Crystal record: HgBe4S5 (I-4)

This crystal was modelled from HgZn4S5 (I-4; itself made from ZnS by substitution) by replacing Zn by Mg, then replacing Mg by Be.

Structure relaxed by r2SCAN in the program VASP. Also run on that structure: the hybrid HSE06 (VASP). Relaxed separately: PBEsol (VASP) and the machine-learned potential SevenNet-0.

Computing times, on virtual CPUs of a shared Intel Xeon server
Method | k-points | One run
r2SCAN (VASP) | 7×7×7 | 3 min on 8 CPUs
PBEsol (VASP) | 7×7×7 | 3.6 min on 1 CPU
PBE0 (VASP) | 4×4×4 | 4.6 min on 8 CPUs
HSE06 (VASP) | 4×4×4 | 8.6 min on 12 CPUs
HSE06+BSE (VASP) | 5×5×5 | 11 min on 16 CPUs
SevenNet-0 | n/a | under 1 s on 1 CPU
One run is the wall time to compute the 10-atom cell from scratch, at fixed geometry with those k-points, plus any analysis of its bands, orbitals and charges, which differs between methods. The time of a method with +BSE in its name includes its semilocal bands and screening, but not the run whose gap it borrows.

Spin-orbit coupling is left out of the properties listed below, though the crystal holds Hg. The formation energy's elemental references include the S8 molecule. Optical values are for the mean permittivity over polarisations, from direct transitions, broadened by 0.1 eV or more, and lack excitons, local fields and phonons. They have a k-mesh of their own (10×10×10), which can leave them a few per cent off. For HSE06 they come from the transitions of r2SCAN, all moved by the difference between the direct gaps, which can jump by a few tenths of an eV where that gap changes its k-point or its bands. The onset of absorption is not the band gap. In tests on known crystals, it was typically 23% too low in PBEsol and 8% too low in r2SCAN, but 9% too high with the hybrid HSE06. In tests on transparent crystals, the index at 589 nm was typically 11% too high in PBEsol and 6% too high in r2SCAN, and 3 or 4% off with the hybrid HSE06.

The crystal is tetragonal, I-4 (No. 82), with a = 7.986 Å, c = 5.106 Å. Its sites are S 8g (0.275, 0.384, 0.208), 2d (1/2, 0, 1/4); Be 8g (0.193, 0.598, 0.003); Hg 2a (0, 0, 0). Be has 4 S at 2.11 to 2.16 Å; Hg has 4 S at 2.51 Å.

Band gap (eV): r2SCAN gives 3.59, HSE06 gives 4.26, PBEsol gives 3.15
Formation energy (eV/atom): r2SCAN gives −0.978, PBEsol gives −0.877, SevenNet-0 gives −0.834
Volume per atom (Å³): r2SCAN gives 16.28, PBEsol gives 15.92, SevenNet-0 gives 16.36
Onset of strong absorption (10 per μm), in eV: r2SCAN gives 3.81, HSE06 gives 4.45, PBEsol gives 3.42
Reflectance at 589 nm (%): r2SCAN gives 19.0, HSE06 gives 17.3, PBEsol gives 22.0
Refractive index at 589 nm: r2SCAN gives 2.55, HSE06 gives 2.42, PBEsol gives 2.77

In r2SCAN the gap is direct; the valence edge is mainly S p; the conduction edge is mainly S p, Hg s and S s. Excitons were added by the Bethe-Salpeter equation (HSE06+BSE, in VASP), on r2SCAN bands moved rigidly to the gap of HSE06. The equation's k-mesh and limited bands can put its refractive index 5% off, or 10% near the absorption edge. HSE06's gap is often 1 to 3 eV too narrow in a wide-gap crystal, and about 1 eV in a thin film, which puts the excitons too low by as much, and an index up to 15% too high. In HSE06+BSE, the mean refractive index at 589 nm is 2.59.

At 0 K, SevenNet-0 finds no imaginary vibration in a supercell of 80 atoms.